Relaxed structures: In2AlN3

Films of In2AlN3 with (11-20) faces were cut to different thicknesses. Each has the bulk's composition, and bare surfaces. Indices refer to the conventional cell of the ordered crystal (P-3m1). The in-plane lattice was held at the bulk's, and all atoms relaxed.

In2AlN3 (P-3m1), relaxed in r2SCAN+D4:
{"group": "P-3m1", "cell": {"a": 3.139, "c": 7.777}, "sites": [["Al", "1a", 0, 0, 0], ["In", "2d", "1/3", "2/3", 0.6766], ["N", "1b", 0, 0, 0.5], ["N", "2d", "1/3", "2/3", 0.1412]]}

The (11-20) surface of In2AlN3 (P-3m1), 4.7 Å film, relaxed in r2SCAN:
18
Lattice="7.7989 0 0 0 5.4526 0 0 0 16.1461" pbc="T T F"
In 2.498 0.799 6.395
In 5.301 4.654 6.395
N 3.899 2.726 6.514
N 6.733 0.999 6.645
N 1.066 4.454 6.645
Al 0 2.726 6.796
Al 0 0 8.073
N 3.899 0 8.073
N 1.134 1.752 8.073
In 5.21 1.849 8.073
In 2.589 3.603 8.073
N 6.664 3.7 8.073
Al 0 2.726 9.351
N 6.733 0.999 9.501
N 1.066 4.454 9.501
N 3.899 2.726 9.632
In 2.498 0.799 9.751
In 5.301 4.654 9.751

The (11-20) surface of In2AlN3 (P-3m1), 4.7 Å film, relaxed in PBEsol:
18
Lattice="7.7905 0 0 0 5.4492 0 0 0 16.1461" pbc="T T F"
In 2.499 0.805 6.4
In 5.291 4.644 6.4
N 3.895 2.725 6.521
N 6.726 0.993 6.643
N 1.064 4.457 6.643
Al 0 2.725 6.787
Al 0 0 8.073
N 3.895 0 8.073
N 1.132 1.745 8.073
In 5.207 1.848 8.073
In 2.584 3.602 8.073
N 6.659 3.704 8.073
Al 0 2.725 9.36
N 6.726 0.993 9.503
N 1.064 4.457 9.503
N 3.895 2.725 9.625
In 2.499 0.805 9.747
In 5.291 4.644 9.747

The (11-20) surface of In2AlN3 (P-3m1), 4.7 Å film, relaxed in r2SCAN+D4:
18
Lattice="7.7775 0 0 0 5.4373 0 0 0 16.1461" pbc="T T F"
In 2.491 0.796 6.393
In 5.286 4.641 6.393
N 3.889 2.719 6.511
N 6.715 0.997 6.644
N 1.063 4.441 6.644
Al 0 2.719 6.795
Al 0 0 8.073
N 3.889 0 8.073
N 1.133 1.746 8.073
In 5.195 1.845 8.073
In 2.582 3.592 8.073
N 6.644 3.692 8.073
Al 0 2.719 9.351
N 6.715 0.997 9.502
N 1.063 4.441 9.502
N 3.889 2.719 9.635
In 2.491 0.796 9.753
In 5.286 4.641 9.753

The (11-20) surface of In2AlN3 (P-3m1), 6.3 Å film, relaxed in r2SCAN:
24
Lattice="7.7989 0 0 0 5.4526 0 0 0 17.7192" pbc="T T F"
In 2.61 0.864 6.37
In 5.189 4.588 6.37
N 6.661 1.116 6.52
N 3.899 2.726 6.523
N 1.138 4.337 6.52
Al 0 2.726 6.902
Al 0 0 7.46
N 1.18 1.577 7.864
N 6.619 3.876 7.864
N 3.899 0 8.007
In 5.273 1.85 8.01
In 2.526 3.603 8.01
In 2.526 0.877 9.709
N 3.899 2.726 9.712
In 5.273 4.576 9.709
N 6.619 1.15 9.856
N 1.18 4.303 9.856
Al 0 2.726 10.259
Al 0 0 10.818
N 3.899 0 11.196
N 1.138 1.61 11.199
N 6.661 3.842 11.199
In 5.189 1.862 11.35
In 2.61 3.591 11.35

The (11-20) surface of In2AlN3 (P-3m1), 6.3 Å film, relaxed in PBEsol:
24
Lattice="7.7905 0 0 0 5.4492 0 0 0 17.7192" pbc="T T F"
In 2.577 0.849 6.385
In 5.214 4.6 6.385
N 6.667 1.086 6.549
N 3.895 2.725 6.514
N 1.123 4.363 6.549
Al 0 2.725 6.903
Al 0 0 7.584
N 1.177 1.604 7.912
N 6.613 3.845 7.912
N 3.895 0 8.003
In 5.253 1.848 7.998
In 2.537 3.601 7.998
In 2.537 0.876 9.721
N 3.895 2.725 9.716
In 5.253 4.573 9.721
N 6.613 1.121 9.808
N 1.177 4.329 9.808
Al 0 2.725 10.135
Al 0 0 10.816
N 3.895 0 11.205
N 1.123 1.638 11.17
N 6.667 3.811 11.17
In 5.214 1.876 11.334
In 2.577 3.573 11.334

The (11-20) surface of In2AlN3 (P-3m1), 6.3 Å film, relaxed in r2SCAN+D4:
24
Lattice="7.7775 0 0 0 5.4373 0 0 0 17.7192" pbc="T T F"
In 2.594 0.856 6.371
In 5.184 4.581 6.371
N 6.644 1.105 6.528
N 3.889 2.719 6.518
N 1.133 4.333 6.528
Al 0 2.719 6.905
Al 0 0 7.492
N 1.177 1.58 7.877
N 6.6 3.857 7.877
N 3.889 0 8.007
In 5.255 1.847 8.011
In 2.523 3.59 8.011
In 2.523 0.872 9.709
N 3.889 2.719 9.712
In 5.255 4.566 9.709
N 6.6 1.139 9.842
N 1.177 4.299 9.842
Al 0 2.719 10.228
Al 0 0 10.815
N 3.889 0 11.201
N 1.133 1.614 11.191
N 6.644 3.823 11.191
In 5.184 1.863 11.348
In 2.594 3.575 11.348

The (11-20) surface of In2AlN3 (P-3m1), 7.9 Å film, relaxed in r2SCAN:
30
Lattice="7.7989 0 0 0 5.4526 0 0 0 19.2922" pbc="T T F"
In 2.451 0.814 6.383
N 3.899 2.726 6.448
In 5.348 4.639 6.383
N 6.744 0.992 6.68
N 1.055 4.46 6.68
Al 0 2.726 6.9
N 3.899 0 7.967
In 5.214 1.841 7.968
In 2.585 3.611 7.968
Al 0 0 8.07
N 1.145 1.768 8.085
N 6.654 3.684 8.085
In 2.531 0.865 9.646
N 6.706 0.935 9.646
Al 0 2.726 9.646
N 3.899 2.726 9.646
N 1.093 4.518 9.646
In 5.267 4.588 9.646
Al 0 0 11.222
N 1.145 1.768 11.207
N 6.654 3.684 11.207
N 3.899 0 11.325
In 5.214 1.841 11.324
In 2.585 3.611 11.324
Al 0 2.726 12.392
N 6.744 0.992 12.612
N 1.055 4.46 12.612
N 3.899 2.726 12.844
In 2.451 0.814 12.91
In 5.348 4.639 12.91

The (11-20) surface of In2AlN3 (P-3m1), 7.9 Å film, relaxed in PBEsol:
30
Lattice="7.7905 0 0 0 5.4492 0 0 0 19.2922" pbc="T T F"
In 2.45 0.814 6.387
In 5.341 4.635 6.387
N 3.895 2.725 6.454
N 6.739 0.99 6.675
N 1.051 4.459 6.675
Al 0 2.725 6.885
N 3.895 0 7.969
In 5.212 1.841 7.968
In 2.579 3.608 7.968
Al 0 0 8.073
N 1.141 1.762 8.088
N 6.649 3.687 8.088
In 2.53 0.863 9.646
N 6.702 0.936 9.646
Al 0 2.725 9.646
N 3.895 2.725 9.646
N 1.088 4.513 9.646
In 5.261 4.586 9.646
Al 0 0 11.219
N 1.141 1.762 11.204
N 6.649 3.687 11.204
N 3.895 0 11.323
In 5.212 1.841 11.324
In 2.579 3.608 11.324
Al 0 2.725 12.407
N 6.739 0.99 12.617
N 1.051 4.459 12.617
N 3.895 2.725 12.838
In 2.45 0.814 12.905
In 5.341 4.635 12.905

The (11-20) surface of In2AlN3 (P-3m1), 7.9 Å film, relaxed in r2SCAN+D4:
30
Lattice="7.7775 0 0 0 5.4373 0 0 0 19.2922" pbc="T T F"
In 2.445 0.812 6.385
In 5.333 4.626 6.385
N 3.889 2.719 6.45
N 6.726 0.99 6.681
N 1.052 4.447 6.681
Al 0 2.719 6.902
N 3.889 0 7.971
In 5.201 1.836 7.973
In 2.577 3.601 7.973
Al 0 0 8.074
N 1.142 1.762 8.089
N 6.635 3.675 8.089
In 2.525 0.862 9.646
N 6.687 0.934 9.646
Al 0 2.719 9.646
N 3.889 2.719 9.646
N 1.091 4.503 9.646
In 5.252 4.576 9.646
Al 0 0 11.218
N 1.142 1.762 11.203
N 6.635 3.675 11.203
N 3.889 0 11.321
In 5.201 1.836 11.319
In 2.577 3.601 11.319
Al 0 2.719 12.39
N 6.726 0.99 12.611
N 1.052 4.447 12.611
N 3.889 2.719 12.842
In 2.445 0.812 12.907
In 5.333 4.626 12.907

The (11-20) surface of In2AlN3 (P-3m1), 9.4 Å film, relaxed in r2SCAN+D4:
36
Lattice="7.7775 0 0 0 5.4373 0 0 0 20.8653" pbc="T T F"
In 2.458 0.816 6.372
N 3.889 2.719 6.418
In 5.319 4.621 6.372
N 6.72 1.005 6.669
N 1.057 4.432 6.669
Al 0 2.719 6.938
N 3.889 0 7.946
In 5.195 1.842 7.934
In 2.582 3.595 7.934
Al 0 0 7.978
N 1.174 1.721 8.036
N 6.604 3.717 8.036
In 2.527 0.879 9.642
N 3.889 2.719 9.644
In 5.251 4.559 9.642
N 6.674 0.958 9.689
N 1.104 4.48 9.689
Al 0 2.719 9.851
Al 0 0 11.015
N 3.889 0 11.221
N 1.104 1.761 11.176
In 5.251 1.84 11.223
In 2.527 3.597 11.223
N 6.674 3.676 11.176
N 6.604 0.998 12.83
N 1.174 4.439 12.83
In 2.582 0.876 12.931
Al 0 2.719 12.888
N 3.889 2.719 12.919
In 5.195 4.561 12.931
Al 0 0 13.927
N 1.057 1.714 14.197
N 6.72 3.724 14.197
N 3.889 0 14.447
In 5.319 1.903 14.493
In 2.458 3.535 14.493
